Relaxed structures from a DFT study of GaAs (F-43m) with Si on 1.56% of the As sites (3.4×10²⁰ cm⁻³); periodic array of neutral dopants, at the undoped r2SCAN lattice

They can include metastable forms, forms that only their symmetry keeps from distorting, and reference structures, such as a clean host or a free molecule. Many lattices were held, and may come from another functional.

A doped cell (63 As, 64 Ga and 1 Si atoms), relaxed in r2SCAN on the undoped crystal's lattice:
128
Lattice="0 11.336 11.336 11.336 0 11.336 11.336 11.336 0" pbc="T T T"
Ga 2.832 2.828 0.002
Ga 5.669 5.667 0.001
Ga 8.508 8.504 0.002
Ga 11.337 11.335 0.014
As 1.414 1.43 1.42
As 4.249 4.251 1.417
As 7.085 7.087 1.417
As 9.906 9.922 1.42
Ga 5.664 2.832 2.836
Ga 2.832 5.666 2.84
Ga 8.504 5.672 2.836
Ga 5.67 8.504 2.84
Ga 11.337 8.516 2.833
Ga 14.156 11.335 2.833
Ga 8.546 11.38 2.878
Ga 11.292 14.126 2.878
As 1.414 4.248 4.238
As 7.088 9.922 4.238
As 4.245 1.417 4.251
As 7.085 4.251 4.25
As 4.251 7.085 4.251
As 9.919 7.091 4.251
As 12.75 9.922 4.264
Si 9.919 12.753 4.251
Ga 11.292 11.38 5.624
Ga 8.546 14.126 5.624
Ga 5.664 0.002 5.666
Ga 8.501 2.835 5.669
Ga 5.667 5.669 5.669
Ga 11.334 5.672 5.666
Ga 2.835 8.501 5.669
Ga 8.501 8.516 5.669
Ga 14.168 8.504 5.662
Ga 5.682 11.335 5.669
Ga 14.156 14.171 5.669
Ga 11.337 16.99 5.669
As 7.085 1.416 7.085
As 4.25 4.249 7.083
As 9.92 4.251 7.085
As 1.415 7.084 7.083
As 7.087 7.086 7.083
As 12.753 7.087 7.085
As 4.252 9.921 7.083
As 9.932 9.922 7.082
As 15.585 9.919 7.085
As 12.75 12.74 7.082
As 7.088 12.766 7.082
As 9.906 15.584 7.082
Ga 8.504 0.002 8.506
Ga 5.667 2.835 8.503
Ga 11.334 2.832 8.506
Ga 2.833 5.667 8.501
Ga 8.501 5.669 8.503
Ga 14.169 5.667 8.501
Ga 0.001 8.501 8.503
Ga 5.669 8.503 8.501
Ga 11.33 8.504 8.5
Ga 17.005 8.503 8.501
Ga 2.835 11.335 8.503
Ga 8.501 11.335 8.488
Ga 14.168 11.342 8.5
Ga 5.67 14.164 8.5
Ga 11.337 14.171 8.488
Ga 8.508 17.002 8.5
As 9.919 1.417 9.925
As 7.087 4.249 9.92
As 12.753 4.251 9.921
As 4.251 7.085 9.919
As 9.919 7.085 9.919
As 15.587 7.085 9.919
As 1.415 9.921 9.92
As 7.087 9.921 9.918
As 12.753 9.919 9.917
As 18.421 9.919 9.921
As 4.251 12.753 9.919
As 9.919 12.753 9.913
As 15.587 12.753 9.919
As 7.085 15.587 9.917
As 12.751 15.585 9.918
As 9.919 18.421 9.919
Ga 5.669 5.667 11.337
Ga 11.33 5.666 11.338
Ga 2.833 8.503 11.337
Ga 8.501 8.501 11.335
Ga 14.169 8.503 11.337
Ga 5.667 11.335 11.335
Ga 11.334 11.338 11.332
Ga 17.006 11.342 11.338
Ga 8.504 14.168 11.332
Ga 14.171 14.171 11.335
Ga 19.837 14.171 11.35
Ga 11.337 17.005 11.335
As 9.932 4.248 12.756
As 7.087 7.084 12.755
As 12.753 7.083 12.753
As 4.25 9.921 12.755
As 9.92 9.919 12.753
As 15.589 9.919 12.753
As 18.424 12.74 12.756
As 7.085 12.754 12.753
As 12.753 12.752 12.753
As 9.918 15.587 12.753
As 15.588 15.585 12.755
As 12.751 18.422 12.755
Ga 5.667 8.501 14.169
Ga 11.334 8.498 14.172
Ga 8.501 11.335 14.169
Ga 14.174 11.338 14.172
Ga 11.337 14.171 14.169
Ga 17.018 14.171 14.169
Ga 14.171 17.005 14.169
Ga 19.837 16.99 14.169
As 9.919 7.079 15.587
As 7.085 9.919 15.588
As 12.753 9.919 15.586
As 9.919 12.753 15.587
As 15.593 12.753 15.587
As 12.753 15.587 15.588
As 18.424 15.584 15.6
As 15.587 18.421 15.587
Ga 8.504 8.498 17.002
Ga 11.337 11.335 17.005
Ga 14.174 14.168 17.002
Ga 17.006 17.002 16.998
As 9.918 9.919 18.421
As 12.753 12.754 18.421
As 15.589 15.587 18.421
As 18.421 18.419 18.421
